Relaxed structures: Ba2ZnReO6

In Ba2ZnReO6, every Ba atom was replaced by Sr or Pb. Each began in the structure of Ba2ZnReO6, and the atoms and the lattice relaxed within its symmetry.

Ba2ZnReO6 (Fm-3m), spin-polarized, relaxed in PBEsol (Quantum ESPRESSO):
{"group": "Fm-3m", "cell": {"a": 8.073}, "sites": [["Ba", "8c", 0.25, 0.25, 0.25], ["O", "24e", 0, 0, 0.2616], ["Re", "4b", 0, 0, 0.5], ["Zn", "4a", 0, 0, 0]]}

Sr2ZnReO6 (Fm-3m), spin-polarized, unstable to distortion according to a learned potential, relaxed in PBE (VASP):
{"group": "Fm-3m", "cell": {"a": 8.026}, "sites": [["O", "24e", 0, 0, 0.2591], ["Re", "4b", 0, 0, 0.5], ["Sr", "8c", 0.25, 0.25, 0.25], ["Zn", "4a", 0, 0, 0]]}

Sr2ZnReO6 (Fm-3m), spin-polarized, unstable to distortion according to a learned potential, relaxed in PBEsol (SIESTA):
{"group": "Fm-3m", "cell": {"a": 7.911}, "sites": [["O", "24e", 0, 0, 0.2585], ["Re", "4b", 0, 0, 0.5], ["Sr", "8c", 0.25, 0.25, 0.25], ["Zn", "4a", 0, 0, 0]]}

Pb2ZnReO6 (Fm-3m), spin-polarized, unstable to distortion according to a learned potential, relaxed in PBEsol (Quantum ESPRESSO) (doubtful):
{"group": "Fm-3m", "cell": {"a": 7.947}, "sites": [["O", "24e", 0, 0, 0.2601], ["Pb", "8c", 0.25, 0.25, 0.25], ["Re", "4b", 0, 0, 0.5], ["Zn", "4a", 0, 0, 0]]}

Pb2ZnReO6 (Fm-3m), held on the lattice of Ba2ZnReO6, spin-polarized, relaxed in PBE (VASP):
{"group": "Fm-3m", "cell": {"a": 8.186}, "sites": [["O", "24e", 0, 0, 0.2624], ["Pb", "8c", 0.25, 0.25, 0.25], ["Re", "4b", 0, 0, 0.5], ["Zn", "4a", 0, 0, 0]]}

Pb2ZnReO6 (Fm-3m), held on the lattice of Ba2ZnReO6, spin-polarized, relaxed in PBEsol (SIESTA) (doubtful):
{"group": "Fm-3m", "cell": {"a": 8.074}, "sites": [["O", "24e", 0, 0, 0.2619], ["Pb", "8c", 0.25, 0.25, 0.25], ["Re", "4b", 0, 0, 0.5], ["Zn", "4a", 0, 0, 0]]}
